Relaxed structures: MgGeAs2

In MgGeAs2, every Mg atom was replaced by Sn or Pb. Each began in the structure of MgGeAs2, and the atoms and the lattice relaxed within its symmetry.

MgGeAs2 (I-42d), relaxed in optB86b-vdW (VASP):
{"group": "I-42d", "cell": {"a": 6.001, "c": 11.229}, "sites": [["As", "8d", 0.2291, 0.75, 0.625], ["Ge", "4b", 0, 0, 0.5], ["Mg", "4a", 0, 0, 0]]}

MgGeAs2 (I-42d), relaxed in MS1 (VASP):
{"group": "I-42d", "cell": {"a": 5.983, "c": 11.171}, "sites": [["As", "8d", 0.2243, 0.75, 0.625], ["Ge", "4b", 0, 0, 0.5], ["Mg", "4a", 0, 0, 0]]}

SnGeAs2 (I-42d), unstable to distortion according to a learned potential, relaxed in optB86b-vdW (VASP):
{"group": "I-42d", "cell": {"a": 7.005, "c": 8.115}, "sites": [["As", "8d", 0.2078, 0.75, 0.625], ["Ge", "4b", 0, 0, 0.5], ["Sn", "4a", 0, 0, 0]]}

SnGeAs2 (I-42d), unstable to distortion according to a learned potential, relaxed in MS1 (VASP):
{"group": "I-42d", "cell": {"a": 6.839, "c": 8.546}, "sites": [["As", "8d", 0.2058, 0.75, 0.625], ["Ge", "4b", 0, 0, 0.5], ["Sn", "4a", 0, 0, 0]]}

PbGeAs2 (I-42d), unstable to distortion according to a learned potential, relaxed in optB86b-vdW (VASP):
{"group": "I-42d", "cell": {"a": 7.141, "c": 8.185}, "sites": [["As", "8d", 0.1895, 0.75, 0.625], ["Ge", "4b", 0, 0, 0.5], ["Pb", "4a", 0, 0, 0]]}

PbGeAs2 (I-42d), unstable to distortion according to a learned potential, relaxed in MS1 (VASP):
{"group": "I-42d", "cell": {"a": 6.983, "c": 8.617}, "sites": [["As", "8d", 0.1872, 0.75, 0.625], ["Ge", "4b", 0, 0, 0.5], ["Pb", "4a", 0, 0, 0]]}

PbGeAs2 (I-42d), unstable to distortion according to a learned potential, relaxed in LDA (SIESTA):
{"group": "I-42d", "cell": {"a": 7.051, "c": 8.046}, "sites": [["As", "8d", 0.1912, 0.75, 0.625], ["Ge", "4b", 0, 0, 0.5], ["Pb", "4a", 0, 0, 0]]}
